Relaxed structures: Sc2RuNi

In Sc2RuNi, every Ni atom was replaced by Fe, Pd or Pt. Each began in the structure of Sc2RuNi, and the atoms and the lattice relaxed within its symmetry.

Sc2RuNi (P4/mmm), relaxed in PBEsol (our DFT code):
{"group": "P4/mmm", "cell": {"a": 3.174, "c": 6.18}, "sites": [["Ni", "1c", 0.5, 0.5, 0], ["Ru", "1d", 0.5, 0.5, 0.5], ["Sc", "2g", 0, 0, 0.2515]]}

Sc2RuNi (P4/mmm), relaxed in vdW-DF3-opt1 (Quantum ESPRESSO):
{"group": "P4/mmm", "cell": {"a": 3.174, "c": 6.176}, "sites": [["Ni", "1c", 0.5, 0.5, 0], ["Ru", "1d", 0.5, 0.5, 0.5], ["Sc", "2g", 0, 0, 0.2506]]}

Sc2RuNi (P4/mmm), relaxed in vdW-DF-cx (SIESTA):
{"group": "P4/mmm", "cell": {"a": 3.181, "c": 6.206}, "sites": [["Ni", "1c", 0.5, 0.5, 0], ["Ru", "1d", 0.5, 0.5, 0.5], ["Sc", "2g", 0, 0, 0.2515]]}

Sc2RuFe (P4/mmm), spin-polarized, unstable to distortion according to a learned potential, relaxed in r2SCAN (our DFT code) (doubtful):
{"group": "P4/mmm", "cell": {"a": 3.285, "c": 6.194}, "sites": [["Fe", "1c", 0.5, 0.5, 0], ["Ru", "1d", 0.5, 0.5, 0.5], ["Sc", "2g", 0, 0, 0.2553]]}

Sc2RuFe (P4/mmm), spin-polarized, unstable to distortion according to a learned potential, relaxed in HSE06 (our DFT code) (doubtful):
{"group": "P4/mmm", "cell": {"a": 3.318, "c": 6.243}, "sites": [["Fe", "1c", 0.5, 0.5, 0], ["Ru", "1d", 0.5, 0.5, 0.5], ["Sc", "2g", 0, 0, 0.2603]]}

Sc2RuPd (P4/mmm), relaxed in PBEsol (our DFT code):
{"group": "P4/mmm", "cell": {"a": 3.225, "c": 6.365}, "sites": [["Pd", "1c", 0.5, 0.5, 0], ["Ru", "1d", 0.5, 0.5, 0.5], ["Sc", "2g", 0, 0, 0.2616]]}

Sc2RuPt (P4/mmm), relaxed in AM05 (VASP):
{"group": "P4/mmm", "cell": {"a": 3.234, "c": 6.298}, "sites": [["Pt", "1c", 0.5, 0.5, 0], ["Ru", "1d", 0.5, 0.5, 0.5], ["Sc", "2g", 0, 0, 0.2591]]}

Sc2RuPt (P4/mmm), relaxed in vdW-DF3-opt1 (Quantum ESPRESSO):
{"group": "P4/mmm", "cell": {"a": 3.24, "c": 6.31}, "sites": [["Pt", "1c", 0.5, 0.5, 0], ["Ru", "1d", 0.5, 0.5, 0.5], ["Sc", "2g", 0, 0, 0.2591]]}

Sc2RuPt (P4/mmm), relaxed in r2SCAN (our DFT code):
{"group": "P4/mmm", "cell": {"a": 3.26, "c": 6.348}, "sites": [["Pt", "1c", 0.5, 0.5, 0], ["Ru", "1d", 0.5, 0.5, 0.5], ["Sc", "2g", 0, 0, 0.2592]]}

Sc2RuPt (P4/mmm), relaxed in HSE06 (our DFT code):
{"group": "P4/mmm", "cell": {"a": 3.26, "c": 6.332}, "sites": [["Pt", "1c", 0.5, 0.5, 0], ["Ru", "1d", 0.5, 0.5, 0.5], ["Sc", "2g", 0, 0, 0.2596]]}

Sc2RuPt (P4/mmm), relaxed in vdW-DF-cx (SIESTA):
{"group": "P4/mmm", "cell": {"a": 3.241, "c": 6.319}, "sites": [["Pt", "1c", 0.5, 0.5, 0], ["Ru", "1d", 0.5, 0.5, 0.5], ["Sc", "2g", 0, 0, 0.259]]}

Sc2RuPd (P4/mmm), held on the lattice of Sc2RuNi, relaxed in PBEsol (our DFT code):
{"group": "P4/mmm", "cell": {"a": 3.174, "c": 6.18}, "sites": [["Pd", "1c", 0.5, 0.5, 0], ["Ru", "1d", 0.5, 0.5, 0.5], ["Sc", "2g", 0, 0, 0.2599]]}
